Relaxed structures: Zr2CoGe

Films of Zr2CoGe with (001) faces were cut to different thicknesses. Each has the bulk's composition, and bare surfaces. Indices refer to the conventional cell of the ordered crystal (P21/m). The in-plane lattice was held at the bulk's, and all atoms relaxed.

Zr2CoGe (P21/m), relaxed in r2SCAN+rVV10:
{"group": "P2_1/m", "cell": {"a": 5.405, "b": 3.742, "c": 7.47, "beta": 111.11}, "sites": [["Co", "2e", 0.343, 0.25, 0.7104], ["Ge", "2e", 0.3374, 0.25, 0.2091], ["Zr", "2e", 0.2078, 0.75, 0.4442], ["Zr", "2e", 0.2212, 0.75, 0.9086]]}

The (001) surface of Zr2CoGe (P21/m), 6.9 Å film, relaxed in r2SCAN:
8
Lattice="5.4198 0 0 0 3.7489 0 0 0 18.6026" pbc="T T F"
Zr 3.934 0.937 6.648
Ge 1.262 0.937 7.19
Co 2.828 2.812 7.741
Zr 0.009 2.812 8.941
Zr 2.767 0.937 9.661
Co 5.368 0.937 10.862
Ge 1.514 2.812 11.413
Zr 4.262 2.812 11.954

The (001) surface of Zr2CoGe (P21/m), 6.9 Å film, relaxed in PBEsol:
8
Lattice="5.3904 0 0 0 3.7362 0 0 0 18.6026" pbc="T T F"
Zr 3.919 0.934 6.701
Ge 1.25 0.934 7.212
Co 2.787 2.802 7.765
Zr 5.387 2.802 8.934
Zr 2.764 0.934 9.669
Co 5.365 0.934 10.838
Ge 1.511 2.802 11.391
Zr 4.232 2.802 11.902

The (001) surface of Zr2CoGe (P21/m), 6.9 Å film, relaxed in r2SCAN+rVV10:
8
Lattice="5.4053 0 0 0 3.7416 0 0 0 18.6026" pbc="T T F"
Zr 3.923 0.935 6.646
Ge 1.257 0.935 7.194
Co 2.822 2.806 7.748
Zr 0.008 2.806 8.941
Zr 2.761 0.935 9.662
Co 5.352 0.935 10.854
Ge 1.512 2.806 11.408
Zr 4.25 2.806 11.956

The (001) surface of Zr2CoGe (P21/m), 13.7 Å film, relaxed in r2SCAN+rVV10:
16
Lattice="5.4053 0 0 0 3.7416 0 0 0 25.47" pbc="T T F"
Zr 3.989 0.935 6.59
Ge 1.334 0.935 7.157
Co 2.885 2.806 7.646
Zr 0.04 2.806 8.877
Zr 2.847 0.935 9.655
Co 0 0.935 10.67
Ge 1.532 2.806 11.267
Zr 4.215 2.806 12.109
Zr 1.322 0.935 13.361
Ge 4.005 0.935 14.203
Co 0.131 2.806 14.8
Zr 2.69 2.806 15.815
Zr 0.091 0.935 16.593
Co 2.651 0.935 17.824
Ge 4.202 2.806 18.313
Zr 1.548 2.806 18.88

The (001) surface of Zr2CoGe (P21/m), 20.6 Å film, relaxed in r2SCAN:
24
Lattice="5.4198 0 0 0 3.7489 0 0 0 32.3375" pbc="T T F"
Zr 4.012 0.937 6.524
Ge 1.351 0.937 7.073
Co 2.903 2.812 7.576
Zr 0.062 2.812 8.814
Zr 2.867 0.937 9.575
Co 0.031 0.937 10.62
Ge 1.56 2.812 11.204
Zr 4.254 2.812 12.029
Zr 1.356 0.937 13.302
Ge 4.07 0.937 14.141
Co 0.174 2.812 14.704
Zr 2.724 2.812 15.772
Zr 0.184 0.937 16.565
Co 2.733 0.937 17.634
Ge 4.257 2.812 18.197
Zr 1.552 2.812 19.035
Zr 4.073 0.937 20.308
Ge 1.348 0.937 21.133
Co 2.876 2.812 21.717
Zr 0.041 2.812 22.762
Zr 2.846 0.937 23.523
Co 0.004 0.937 24.761
Ge 1.557 2.812 25.264
Zr 4.315 2.812 25.813

The (001) surface of Zr2CoGe (P21/m), 20.6 Å film, relaxed in PBEsol:
24
Lattice="5.3904 0 0 0 3.7362 0 0 0 32.3375" pbc="T T F"
Zr 3.937 0.934 6.709
Ge 1.276 0.934 7.231
Co 2.801 2.802 7.74
Zr 5.387 2.802 8.937
Zr 2.801 0.934 9.701
Co 0.029 0.934 10.724
Ge 1.523 2.802 11.305
Zr 4.194 2.802 12.097
Zr 1.337 0.934 13.356
Ge 4.027 0.934 14.167
Co 0.129 2.802 14.755
Zr 2.71 2.802 15.777
Zr 0.182 0.934 16.561
Co 2.763 0.934 17.583
Ge 4.255 2.802 18.171
Zr 1.555 2.802 18.982
Zr 4.088 0.934 20.241
Ge 1.368 0.934 21.033
Co 2.862 2.802 21.613
Zr 0.091 2.802 22.637
Zr 2.895 0.934 23.401
Co 0.09 0.934 24.598
Ge 1.616 2.802 25.106
Zr 4.345 2.802 25.629

The (001) surface of Zr2CoGe (P21/m), 20.6 Å film, relaxed in r2SCAN+rVV10:
24
Lattice="5.4053 0 0 0 3.7416 0 0 0 32.3375" pbc="T T F"
Zr 3.997 0.935 6.548
Ge 1.34 0.935 7.105
Co 2.891 2.806 7.61
Zr 0.055 2.806 8.839
Zr 2.855 0.935 9.602
Co 0.028 0.935 10.642
Ge 1.552 2.806 11.224
Zr 4.236 2.806 12.048
Zr 1.353 0.935 13.312
Ge 4.057 0.935 14.148
Co 0.169 2.806 14.713
Zr 2.716 2.806 15.771
Zr 0.184 0.935 16.566
Co 2.731 0.935 17.624
Ge 4.248 2.806 18.189
Zr 1.547 2.806 19.025
Zr 4.069 0.935 20.29
Ge 1.348 0.935 21.113
Co 2.871 2.806 21.695
Zr 0.045 2.806 22.736
Zr 2.845 0.935 23.498
Co 0.009 0.935 24.727
Ge 1.56 2.806 25.233
Zr 4.308 2.806 25.789
